Relaxed structures: Fe3Ga

Biaxial strain was applied to Fe3Ga in the (001) plane. Positive strain is tensile. The atoms and the rest of the lattice relaxed, so that the only stress is the imposed one.

Fe3Ga (Pm-3m), -1.5% biaxial strain in the (001) plane, spin-polarized, relaxed in PBEsol (GPAW):
{"group": "P4/mmm", "cell": {"a": 3.564, "c": 3.701}, "sites": [["Fe", "1c", 0.5, 0.5, 0], ["Fe", "2e", 0, 0.5, 0.5], ["Ga", "1a", 0, 0, 0]]}

Fe3Ga (Pm-3m), -0.75% biaxial strain in the (001) plane, spin-polarized, relaxed in PBEsol (GPAW):
{"group": "P4/mmm", "cell": {"a": 3.591, "c": 3.66}, "sites": [["Fe", "1c", 0.5, 0.5, 0], ["Fe", "2e", 0, 0.5, 0.5], ["Ga", "1a", 0, 0, 0]]}

Fe3Ga (Pm-3m), +0.75% biaxial strain in the (001) plane, spin-polarized, relaxed in PBEsol (GPAW):
{"group": "P4/mmm", "cell": {"a": 3.645, "c": 3.572}, "sites": [["Fe", "1c", 0.5, 0.5, 0], ["Fe", "2e", 0, 0.5, 0.5], ["Ga", "1a", 0, 0, 0]]}

Fe3Ga (Pm-3m), +1.5% biaxial strain in the (001) plane, spin-polarized, relaxed in PBEsol (GPAW):
{"group": "P4/mmm", "cell": {"a": 3.672, "c": 3.526}, "sites": [["Fe", "1c", 0.5, 0.5, 0], ["Fe", "2e", 0, 0.5, 0.5], ["Ga", "1a", 0, 0, 0]]}

Fe3Ga (Pm-3m), +1.5% biaxial strain in the (001) plane, other dimensions held, spin-polarized, relaxed in PBEsol (GPAW):
{"group": "P4/mmm", "cell": {"a": 3.672, "c": 3.618}, "sites": [["Fe", "1c", 0.5, 0.5, 0], ["Fe", "2e", 0, 0.5, 0.5], ["Ga", "1a", 0, 0, 0]]}
